Relaxed structures: InAl2P2Sb

In InAl2P2Sb, every Sb atom was replaced by As or Bi. Each began in the structure of InAl2P2Sb, and the atoms and the lattice relaxed within its symmetry.

InAl2P2As (Cm), relaxed in r2SCAN (VASP):
{"group": "Cm", "cell": {"a": 13.279, "b": 4.013, "c": 5.684, "beta": 115.16}, "sites": [["Al", "2a", 0.0018, 0, 0.9913], ["Al", "2a", 0.1682, 0.5, 0.6739], ["As", "2a", 0.0089, 0.5, 0.2459], ["In", "2a", 0.3295, 0, 0.3339], ["P", "2a", 0.1588, 0, 0.8943], ["P", "2a", 0.3328, 0.5, 0.6107]]}

InAl2P2Bi (Cm), relaxed in PBEsol (VASP):
{"group": "Cm", "cell": {"a": 13.668, "b": 4.154, "c": 5.888, "beta": 114.92}, "sites": [["Al", "2a", 0.0007, 0, 0.9559], ["Al", "2a", 0.1804, 0.5, 0.704], ["Bi", "2a", 0.008, 0.5, 0.2501], ["In", "2a", 0.3174, 0, 0.3383], ["P", "2a", 0.1628, 0, 0.8978], ["P", "2a", 0.3307, 0.5, 0.6039]]}

InAl2P2Bi (Cm), held on the lattice of InAl2P2Sb, relaxed in r2SCAN (VASP):
{"group": "Cm", "cell": {"a": 13.595, "b": 4.129, "c": 5.849, "beta": 114.94}, "sites": [["Al", "2a", 0.0008, 0, 0.9564], ["Al", "2a", 0.1801, 0.5, 0.7034], ["Bi", "2a", 0.0083, 0.5, 0.2498], ["In", "2a", 0.3177, 0, 0.3382], ["P", "2a", 0.1623, 0, 0.8966], ["P", "2a", 0.3308, 0.5, 0.6056]]}

InAl2P2Bi (Cm), held on the lattice of InAl2P2Sb, relaxed in PBEsol (VASP):
{"group": "Cm", "cell": {"a": 13.565, "b": 4.121, "c": 5.83, "beta": 114.95}, "sites": [["Al", "2a", 0.0008, 0, 0.9559], ["Al", "2a", 0.1806, 0.5, 0.7046], ["Bi", "2a", 0.008, 0.5, 0.2507], ["In", "2a", 0.3171, 0, 0.338], ["P", "2a", 0.1627, 0, 0.897], ["P", "2a", 0.3307, 0.5, 0.6038]]}
